Relaxed structures: Ti5C2N3

Films of Ti5C2N3 with (100) faces were cut to different thicknesses. Each has the bulk's composition, and bare surfaces. Indices refer to the conventional cell of the ordered crystal (C2/m). On the cubic axes of the simpler crystal in which C and N aren't told apart, (100) is of the type {310}. The in-plane lattice was held at the bulk's, and all atoms relaxed.

Ti5C2N3 (C2/m), relaxed in PBEsol (Quantum ESPRESSO):
{"group": "C2/m", "cell": {"a": 9.484, "b": 4.233, "c": 6.703, "beta": 134.97}, "sites": [["C", "4i", 0.0998, 0, 0.7991], ["N", "2b", 0, 0.5, 0], ["N", "4i", 0.2015, 0.5, 0.6016], ["Ti", "2a", 0, 0, 0], ["Ti", "4i", 0.1003, 0.5, 0.8022], ["Ti", "4i", 0.1967, 0, 0.5965]]}

The (100) surface of Ti5C2N3 (C2/m), 6.7 Å film, relaxed in PBEsol (Quantum ESPRESSO):
20
Lattice="4.2332 0 0 0 6.7034 0 0 0 19.0634" pbc="T T F"
N 0 6.172 6.518
Ti 2.117 6.223 6.596
C 2.117 1.382 7.133
Ti 0 1.344 7.338
N 0 3.333 7.853
Ti 2.117 3.282 7.998
Ti 0 5.268 8.423
C 2.117 5.363 8.454
Ti 2.117 0.632 9.19
N 0 0.684 9.201
Ti 0 2.718 9.873
N 2.117 2.665 9.863
C 0 4.69 10.61
Ti 2.117 4.785 10.641
Ti 0 0.068 11.065
N 2.117 0.016 11.21
Ti 2.117 2.005 11.726
C 0 1.968 11.93
Ti 0 3.83 12.467
N 2.117 3.881 12.545

The (100) surface of Ti5C2N3 (C2/m), 10.1 Å film, relaxed in PBEsol (Quantum ESPRESSO):
30
Lattice="4.2332 0 0 0 6.7034 0 0 0 22.4203" pbc="T T F"
N 0 6.179 6.521
Ti 2.117 6.216 6.614
C 2.117 1.365 7.184
Ti 0 1.331 7.369
N 0 3.305 7.873
Ti 2.117 3.261 8
Ti 0 5.257 8.412
C 2.117 5.362 8.441
N 0 0.678 9.213
Ti 2.117 0.618 9.274
Ti 0 2.687 9.945
N 2.117 2.655 9.859
C 0 4.692 10.496
Ti 2.117 4.717 10.532
Ti 0 6.702 11.21
N 2.117 6.702 11.21
C 0 2.008 11.924
Ti 2.117 1.983 11.888
Ti 0 4.014 12.476
N 2.117 4.045 12.561
Ti 2.117 6.083 13.147
N 0 6.022 13.207
C 2.117 1.338 13.979
Ti 0 1.443 14.008
Ti 2.117 3.439 14.42
N 0 3.395 14.547
Ti 0 5.369 15.051
C 2.117 5.336 15.236
Ti 2.117 0.484 15.807
N 0 0.521 15.899

The (100) surface of Ti5C2N3 (C2/m), 13.4 Å film, relaxed in PBEsol (Quantum ESPRESSO):
40
Lattice="4.2332 0 0 0 6.7034 0 0 0 25.7771" pbc="T T F"
N 0 6.18 6.517
Ti 2.117 6.213 6.606
C 2.117 1.366 7.171
Ti 0 1.331 7.36
N 0 3.307 7.869
Ti 2.117 3.267 7.985
Ti 0 5.266 8.408
C 2.117 5.36 8.444
Ti 2.117 0.62 9.244
N 0 0.674 9.214
Ti 0 2.704 9.929
N 2.117 2.668 9.86
C 0 4.689 10.527
Ti 2.117 4.727 10.522
Ti 0 6.695 11.181
N 2.117 6.694 11.227
C 0 2.015 11.897
Ti 2.117 2.005 11.88
Ti 0 4.026 12.543
N 2.117 4.021 12.564
N 0 6.03 13.213
Ti 2.117 6.025 13.234
Ti 0 1.343 13.897
C 2.117 1.333 13.881
N 0 3.357 14.551
Ti 2.117 3.356 14.596
C 2.117 5.363 15.25
Ti 0 5.324 15.255
Ti 2.117 0.643 15.848
N 0 0.68 15.917
Ti 0 2.727 16.533
N 2.117 2.673 16.563
C 0 4.691 17.333
Ti 2.117 4.785 17.369
Ti 0 0.081 17.792
N 2.117 0.041 17.908
Ti 2.117 2.016 18.417
C 0 1.982 18.606
Ti 0 3.838 19.171
N 2.117 3.872 19.26
